Fe4Co3Mn (Pmmm)

Fe4Co3Mn was modelled from Fe4Pt3Pd (Pmmm) by replacing Pd by Mn, then replacing Pt by Co.

How was it computed?
PBEsol: plane-wave DFT (our DFT code), gave the structure
r2SCAN+SOC: meta-GGA DFT (VASP), at the PBEsol geometry
PET-OMat-S: machine-learned potential, relaxed for itself

Computing times, on virtual CPUs of a shared AMD EPYC server
Method | k-points | One run
PBEsol (our DFT code) | 10×10×5 | 99 s on 1 CPU
r2SCAN+SOC (VASP) | 10×10×5 | not given
PET-OMat-S | n/a | under 1 s on 1 CPU
PBEsol+DMFT (w2dynamics) | 10×10×6 | not given
One run is the wall time to compute the 8-atom cell from scratch, at fixed geometry with those k-points, plus any analysis of its bands, orbitals and charges, which differs between methods. DMFT's k-points and times are for primitive cells, which can have fewer atoms, and one run covers its bands and all the iterations of its loop.

The formation energy's elemental references include antiferromagnetic fcc Mn. The density of states is a broadened average over interpolated bands, and can be 20% or more from the value at the Fermi level itself. Bulk Fe4Co3Mn was computed with parallel spins. At its relaxed geometry under PBEsol, the lower of two antiparallel starts ends within 15 meV per magnetic atom, so the true order is left open.

Where are the atoms?
The crystal is orthorhombic (Pmmm). Its primitive cell in POSCAR format:
Fe4Co3Mn
1.0
3.4543 0 0
0 3.4454 0
0 0 6.9274
Fe Mn Co
4 1 3
Direct
0 0 0
0 0 0.5
0 0.5 0.2488
0 0.5 0.7512
0.5 0.5 0
0.5 0.5 0.5
0.5 0 0.2456
0.5 0 0.7544

What does the calculation predict?
Property | Method and value
Formation energy (eV/atom) | PET-OMat-S gives 0.047
Spin moment per atom (μB) | r2SCAN+SOC gives 2.37
Volume per atom (Å³) | PET-OMat-S gives 11.05
Bulk modulus (GPa) | PET-OMat-S gives 86
Density of states at E_F (states/eV per atom) | r2SCAN+SOC gives 0.84

r2SCAN in our DFT code has no result, as it relaxes the crystal to another structure. The hybrid HISS in our DFT code has no result, as it relaxes the crystal to another structure. Dynamical mean-field theory (PBEsol+DMFT in w2dynamics; U = 7.3 eV and J = 0.88 eV on Co d; U = 6.6 eV and J = 0.82 eV on Fe d; U = 6 eV and J = 0.76 eV on Mn d) describes the paramagnet at 600 K. Such results depend on U and J. The paramagnet is a metal whose quasiparticles are damped, so its mass enhancement is rough. It has a mass enhancement of 2.2 and unscreened d moments of up to 1.2 μB.

What is known of its stability?
At 0 K, PBEsol finds no imaginary vibration at the zone centre.